Crystal record: HfVN2 (Pmmn)

HfVN2 was modelled from HfZrN2 (P21/m; itself made from ZrN by substitution) by replacing Zr by V.

Structure relaxed by PBE in a DFT program. Relaxed separately: the machine-learned potential MACE-MPA-0 and r2SCAN.

Computing times, on virtual CPUs of a shared Intel Xeon (Granite Rapids) server
Method | k-points | One run
PBE | 6×11×6 | 1.7 min on 1 CPU
r2SCAN | 6×11×6 | 92 s on 1 CPU
MACE-MPA-0 | n/a | under 1 s on 1 CPU
One run is the wall time to compute the 8-atom cell from scratch, at fixed geometry with those k-points, plus any analysis of its bands, orbitals and charges, which differs between methods.

The density of states is a broadened average over interpolated bands, and can be 20% or more from the value at the Fermi level itself.

The crystal is orthorhombic (Pmmn). Its primitive cell in extended XYZ format, in Å:
8
Lattice="5.333 0 0 0 2.9934 0 0 0 5.1151" pbc="T T T"
N 5.304 2.245 3.75
N 2.696 2.245 3.75
N 0.029 0.748 1.365
N 2.637 0.748 1.365
V 4 0.748 2.998
V 1.333 2.245 2.117
Hf 1.333 0.748 4.649
Hf 4 2.245 0.466

Property | Method and value
Formation energy (eV/atom) | PBE gives −1.256, MACE-MPA-0 gives −1.338, r2SCAN gives −1.468
Volume per atom (Å³) | PBE gives 10.21, MACE-MPA-0 gives 10.25, r2SCAN gives 10.07
Bulk modulus (GPa) | PBE gives 275, MACE-MPA-0 gives 232, r2SCAN gives 292
Density of states at E_F (states/eV per atom) | PBE gives 0.49, r2SCAN gives 0.44
Shear modulus (GPa) | PBE gives 146, MACE-MPA-0 gives 114, r2SCAN gives 157
Debye temperature from elasticity (K) | PBE gives 571, MACE-MPA-0 gives 506, r2SCAN gives 591
Highest phonon at Γ (cm⁻¹) | PBE gives 663, MACE-MPA-0 gives 549, r2SCAN gives 682

It has no band gap in PBE, and the states at the Fermi level are mainly V d.

At 0 K, PBE finds no imaginary vibration at the zone centre.